Crystal record: ZrVGe2 (P4/mmm)

ZrVGe2 was modelled from ZrVC2 (P4/mmm; itself made from HfZrC2 by substitution) by replacing C by Ge.

Our DFT code relaxed the cell in PBEsol, with our DFT code's soft PAW datasets, plane waves to 420 eV, Gaussian smearing of 0.1 eV. A copy was also relaxed with the machine-learned potential SevenNet-l3i5.

Computing times, on virtual CPUs of a shared Intel Xeon (Granite Rapids) server
Method | k-points | One run
PBEsol (our DFT code) | 10×10×7 | 48 s on 2 CPUs
r2SCAN (our DFT code) | 10×10×7 | 78 s on 6 CPUs
SevenNet-l3i5 | n/a | under 1 s on 1 CPU
One run is the wall time to compute the 4-atom cell from scratch, at fixed geometry with those k-points, plus any analysis of its bands, orbitals and charges, which differs between methods.

A machine-learned potential finds that this structure, once disturbed, distorts and gains at least 6 meV per atom. The plasma energy is the unscreened one, from the bands' slopes on the Fermi surface, which was sampled on a fine grid of its own, and not on the k-mesh. It is not the plasmon's energy, which is shifted by transitions between bands. Among metals that have been measured, Drude fits to optical data mostly come within 10% of such values for simple and noble metals. They are up to about 40% lower for transition metals and their compounds, and lower still for strongly correlated ones. The mean over directions is a root mean square. Bulk ZrVGe2 was computed with parallel spins. At its relaxed geometry under PBEsol, the lower of two antiparallel starts ends within 15 meV per magnetic atom, so the true order is left open.

Property | PBEsol | SevenNet-l3i5
Formation energy (eV/atom) | −0.258 | −0.251
Spin moment per atom (μB) | 0.12 | n/a
Volume per atom (Å³) | 17.72 | 18.94
Drude plasma energy (mean over directions), in eV | 3.13 | n/a

It has no band gap in PBEsol, and the states at the Fermi level are mainly V d. r2SCAN in our DFT code disagrees on the spin moment per atom, giving 0.31 μB. Local-orbital PBE in the program CP2K has no result, as it didn't converge within the allowed steps.

At 0 K, PBEsol finds no imaginary vibration at the zone centre, though SevenNet-l3i5 finds it unstable, with imaginary vibration at the zone centre (down to 76i cm⁻¹).

data_ZrVGe2
_symmetry_space_group_name_H-M 'P4/mmm'
_symmetry_Int_Tables_number 123
_cell_length_a 3.694
_cell_length_b 3.694
_cell_length_c 5.195
_cell_angle_alpha 90
_cell_angle_beta 90
_cell_angle_gamma 90
loop_
_atom_site_label
_atom_site_fract_x
_atom_site_fract_y
_atom_site_fract_z
Ge1 0 0 0.5
Ge2 0.5 0.5 0
V1 0 0 0
Zr1 0.5 0.5 0.5